Relaxed structures: LaNi4Zn2

In LaNi4Zn2, every Ni atom was replaced by Cu, Pd or Pt. Each began in the structure of LaNi4Zn2, and the atoms and the lattice relaxed within its symmetry.

LaNi4Zn2 (I4/mmm), relaxed in LDA (VASP):
{"group": "I4/mmm", "cell": {"a": 6.154, "c": 4.958}, "sites": [["La", "2a", 0, 0, 0], ["Ni", "8h", 0.1933, 0.1933, 0.5], ["Zn", "4d", 0, 0.5, 0.25]]}

LaNi4Zn2 (I4/mmm), relaxed in r2SCAN+rVV10 (our DFT code):
{"group": "I4/mmm", "cell": {"a": 6.227, "c": 5.037}, "sites": [["La", "2a", 0, 0, 0], ["Ni", "8h", 0.1925, 0.1925, 0.5], ["Zn", "4d", 0, 0.5, 0.25]]}

LaCu4Zn2 (I4/mmm), relaxed in PBEsol (our DFT code):
{"group": "I4/mmm", "cell": {"a": 6.441, "c": 5.042}, "sites": [["Cu", "8h", 0.1896, 0.1896, 0.5], ["La", "2a", 0, 0, 0], ["Zn", "4d", 0, 0.5, 0.25]]}

LaCu4Zn2 (I4/mmm), relaxed in LDA (VASP):
{"group": "I4/mmm", "cell": {"a": 6.37, "c": 4.989}, "sites": [["Cu", "8h", 0.1898, 0.1898, 0.5], ["La", "2a", 0, 0, 0], ["Zn", "4d", 0, 0.5, 0.25]]}

LaCu4Zn2 (I4/mmm), relaxed in r2SCAN+rVV10 (our DFT code):
{"group": "I4/mmm", "cell": {"a": 6.456, "c": 5.068}, "sites": [["Cu", "8h", 0.1892, 0.1892, 0.5], ["La", "2a", 0, 0, 0], ["Zn", "4d", 0, 0.5, 0.25]]}

LaPd4Zn2 (I4/mmm), relaxed in PBEsol (our DFT code):
{"group": "I4/mmm", "cell": {"a": 6.642, "c": 5.297}, "sites": [["La", "2a", 0, 0, 0], ["Pd", "8h", 0.2029, 0.2029, 0.5], ["Zn", "4d", 0, 0.5, 0.25]]}

LaPd4Zn2 (I4/mmm), relaxed in LDA (VASP):
{"group": "I4/mmm", "cell": {"a": 6.588, "c": 5.242}, "sites": [["La", "2a", 0, 0, 0], ["Pd", "8h", 0.2027, 0.2027, 0.5], ["Zn", "4d", 0, 0.5, 0.25]]}

LaPd4Zn2 (I4/mmm), relaxed in r2SCAN+rVV10 (our DFT code):
{"group": "I4/mmm", "cell": {"a": 6.666, "c": 5.322}, "sites": [["La", "2a", 0, 0, 0], ["Pd", "8h", 0.2029, 0.2029, 0.5], ["Zn", "4d", 0, 0.5, 0.25]]}

LaPt4Zn2 (I4/mmm), relaxed in PBEsol (our DFT code):
{"group": "I4/mmm", "cell": {"a": 6.73, "c": 5.251}, "sites": [["La", "2a", 0, 0, 0], ["Pt", "8h", 0.2022, 0.2022, 0.5], ["Zn", "4d", 0, 0.5, 0.25]]}

LaPt4Zn2 (I4/mmm), relaxed in LDA (VASP):
{"group": "I4/mmm", "cell": {"a": 6.689, "c": 5.215}, "sites": [["La", "2a", 0, 0, 0], ["Pt", "8h", 0.2024, 0.2024, 0.5], ["Zn", "4d", 0, 0.5, 0.25]]}

LaPt4Zn2 (I4/mmm), relaxed in r2SCAN+rVV10 (our DFT code):
{"group": "I4/mmm", "cell": {"a": 6.746, "c": 5.279}, "sites": [["La", "2a", 0, 0, 0], ["Pt", "8h", 0.2028, 0.2028, 0.5], ["Zn", "4d", 0, 0.5, 0.25]]}

LaPt4Zn2 (I4/mmm), held on the lattice of LaNi4Zn2, relaxed in r2SCAN (our DFT code):
{"group": "I4/mmm", "cell": {"a": 6.253, "c": 5.065}, "sites": [["La", "2a", 0, 0, 0], ["Pt", "8h", 0.2052, 0.2052, 0.5], ["Zn", "4d", 0, 0.5, 0.25]]}

LaPt4Zn2 (I4/mmm), held on the lattice of LaNi4Zn2, relaxed in PBEsol (our DFT code):
{"group": "I4/mmm", "cell": {"a": 6.219, "c": 5.011}, "sites": [["La", "2a", 0, 0, 0], ["Pt", "8h", 0.2049, 0.2049, 0.5], ["Zn", "4d", 0, 0.5, 0.25]]}

LaPt4Zn2 (I4/mmm), held on the lattice of LaNi4Zn2, relaxed in LDA (VASP):
{"group": "I4/mmm", "cell": {"a": 6.154, "c": 4.958}, "sites": [["La", "2a", 0, 0, 0], ["Pt", "8h", 0.2051, 0.2051, 0.5], ["Zn", "4d", 0, 0.5, 0.25]]}

LaPt4Zn2 (I4/mmm), held on the lattice of LaNi4Zn2, relaxed in r2SCAN+rVV10 (our DFT code):
{"group": "I4/mmm", "cell": {"a": 6.227, "c": 5.037}, "sites": [["La", "2a", 0, 0, 0], ["Pt", "8h", 0.2051, 0.2051, 0.5], ["Zn", "4d", 0, 0.5, 0.25]]}
